Computed properties of Hg4SSe3 (P-4m2)

This crystal was derived from Zn4SSe3 (P-4m2; itself made from ZnSe by substitution) by replacing Zn by Hg.

The geometry is from PBEsol (VASP, 450 eV cutoff) under symmetry constraints. Values from the machine-learned potential PET-OMAD-S follow a separate relaxation.

Computing times, on virtual CPUs of a shared Intel Xeon server
Method | k-points | One run
PBEsol (VASP) | 6×6×2 | 72 s on 1 CPU
PET-OMAD-S | n/a | under 1 s on 1 CPU
One run is the wall time to compute the 8-atom cell from scratch, at fixed geometry with those k-points, plus any analysis of its bands, orbitals and charges, which differs between methods.

The formation energy's elemental references include the S8 molecule.

The crystal is tetragonal (P-4m2). Its primitive cell in POSCAR format:
Hg4SSe3
1.0
4.3024 0 0
0 4.3024 0
0 0 12.1519
S Hg Se
1 4 3
Direct
0 0 0
0.5 0 0.6283
0 0.5 0.8845
0.5 0 0.1155
0 0.5 0.3717
0.5 0.5 0.7563
0.5 0.5 0.2437
0 0 0.5

Property | PBEsol | PET-OMAD-S
Formation energy (eV/atom) | −0.189 | n/a
Volume per atom (Å³) | 28.12 | 27.92
Bulk modulus (GPa) | 53 | 52
Shear modulus (GPa) | 14 | 14
Debye temperature from elasticity (K) | 149 | 145
Highest TO phonon at Γ (cm⁻¹) | 230 | 226

It has no band gap in PBEsol. The force field Stillinger-Weber disagrees on the highest TO phonon at Γ, giving 336 cm⁻¹.

At 0 K, PBEsol finds no imaginary vibration at the zone centre.